Relaxed structures: PdNiCuSn

The amount of Ag in PdNiCuSn was varied, by putting it in place of one Pd atom in cells of 32 and 16 atoms. In each cell the atoms and the lattice relaxed.

PdNiCuSn (Pmmm), relaxed in r2SCAN+rVV10:
{"group": "Pmmm", "cell": {"a": 3.744, "b": 3.768, "c": 3.97}, "sites": [["Cu", "1d", 0.5, 0, 0.5], ["Ni", "1f", 0.5, 0.5, 0], ["Pd", "1g", 0, 0.5, 0.5], ["Sn", "1a", 0, 0, 0]]}

Ag substituting for Pd in PdNiCuSn (Pmmm), 12.5% Ag, relaxed in r2SCAN:
{"group": "Fmmm", "cell": {"a": 8.022, "b": 14.929, "c": 15.252}, "sites": [["Ag", "4b", 0, 0, 0.5], ["Cu", "16m", 0, 0.1249, 0.3738], ["Cu", "16m", 0, 0.1259, 0.1248], ["Ni", "16k", 0.25, 0.126, 0.25], ["Ni", "16o", 0.2484, 0.124, 0], ["Pd", "4a", 0, 0, 0], ["Pd", "8c", 0, 0.25, 0.25], ["Pd", "8h", 0, 0.2484, 0.5], ["Pd", "8i", 0, 0, 0.2516], ["Sn", "16j", 0.25, 0.25, 0.1244], ["Sn", "16n", 0.2441, 0, 0.1274]]}

Ag substituting for Pd in PdNiCuSn (Pmmm), 12.5% Ag, relaxed in PBEsol:
{"group": "Fmmm", "cell": {"a": 7.965, "b": 14.859, "c": 15.195}, "sites": [["Ag", "4b", 0, 0, 0.5], ["Cu", "16m", 0, 0.1249, 0.3739], ["Cu", "16m", 0, 0.1258, 0.1249], ["Ni", "16k", 0.25, 0.1259, 0.25], ["Ni", "16o", 0.2486, 0.124, 0], ["Pd", "4a", 0, 0, 0], ["Pd", "8c", 0, 0.25, 0.25], ["Pd", "8h", 0, 0.2486, 0.5], ["Pd", "8i", 0, 0, 0.2516], ["Sn", "16j", 0.25, 0.25, 0.1245], ["Sn", "16n", 0.2445, 0, 0.1273]]}

Ag substituting for Pd in PdNiCuSn (Pmmm), 12.5% Ag, relaxed in r2SCAN+rVV10:
{"group": "Fmmm", "cell": {"a": 7.984, "b": 14.863, "c": 15.196}, "sites": [["Ag", "4b", 0, 0, 0.5], ["Cu", "16m", 0, 0.1249, 0.3739], ["Cu", "16m", 0, 0.1259, 0.1249], ["Ni", "16k", 0.25, 0.126, 0.25], ["Ni", "16o", 0.2486, 0.124, 0], ["Pd", "4a", 0, 0, 0], ["Pd", "8c", 0, 0.25, 0.25], ["Pd", "8h", 0, 0.2485, 0.5], ["Pd", "8i", 0, 0, 0.2516], ["Sn", "16j", 0.25, 0.25, 0.1244], ["Sn", "16n", 0.2443, 0, 0.1273]]}

Ag substituting for Pd in PdNiCuSn (Pmmm), 12.5% Ag, relaxed in HSE06:
{"group": "Fmmm", "cell": {"a": 8.088, "b": 14.996, "c": 15.157}, "sites": [["Ag", "4b", 0, 0, 0.5], ["Cu", "16m", 0, 0.1249, 0.3738], ["Cu", "16m", 0, 0.126, 0.1249], ["Ni", "16k", 0.25, 0.1261, 0.25], ["Ni", "16o", 0.2487, 0.1237, 0], ["Pd", "4a", 0, 0, 0], ["Pd", "8c", 0, 0.25, 0.25], ["Pd", "8h", 0, 0.2485, 0.5], ["Pd", "8i", 0, 0, 0.2518], ["Sn", "16j", 0.25, 0.25, 0.1243], ["Sn", "16n", 0.2433, 0, 0.1278]]}

Ag substituting for Pd in PdNiCuSn (Pmmm), 25% Ag, relaxed in r2SCAN:
{"group": "Immm", "cell": {"a": 7.412, "b": 7.668, "c": 8.092}, "sites": [["Ag", "2b", 0, 0.5, 0.5], ["Cu", "8n", 0.2482, 0.2467, 0.5], ["Ni", "8m", 0.2452, 0.5, 0.2487], ["Pd", "2a", 0, 0, 0], ["Pd", "2c", 0, 0, 0.5], ["Pd", "2d", 0, 0.5, 0], ["Sn", "8l", 0, 0.2437, 0.2453]]}

Ag substituting for Pd in PdNiCuSn (Pmmm), 25% Ag, relaxed in PBEsol:
{"group": "Immm", "cell": {"a": 7.373, "b": 7.646, "c": 8.027}, "sites": [["Ag", "2b", 0, 0.5, 0.5], ["Cu", "8n", 0.2483, 0.2469, 0.5], ["Ni", "8m", 0.2456, 0.5, 0.2488], ["Pd", "2a", 0, 0, 0], ["Pd", "2c", 0, 0, 0.5], ["Pd", "2d", 0, 0.5, 0], ["Sn", "8l", 0, 0.2442, 0.2456]]}

Ag substituting for Pd in PdNiCuSn (Pmmm), 25% Ag, relaxed in r2SCAN+rVV10:
{"group": "Immm", "cell": {"a": 7.372, "b": 7.646, "c": 8.052}, "sites": [["Ag", "2b", 0, 0.5, 0.5], ["Cu", "8n", 0.2482, 0.2469, 0.5], ["Ni", "8m", 0.2454, 0.5, 0.2488], ["Pd", "2a", 0, 0, 0], ["Pd", "2c", 0, 0, 0.5], ["Pd", "2d", 0, 0.5, 0], ["Sn", "8l", 0, 0.244, 0.2455]]}

Ag substituting for Pd in PdNiCuSn (Pmmm), 25% Ag, relaxed in HSE06:
{"group": "Immm", "cell": {"a": 7.439, "b": 7.599, "c": 8.198}, "sites": [["Ag", "2b", 0, 0.5, 0.5], ["Cu", "8n", 0.2483, 0.2467, 0.5], ["Ni", "8m", 0.2442, 0.5, 0.2492], ["Pd", "2a", 0, 0, 0], ["Pd", "2c", 0, 0, 0.5], ["Pd", "2d", 0, 0.5, 0], ["Sn", "8l", 0, 0.2423, 0.2449]]}
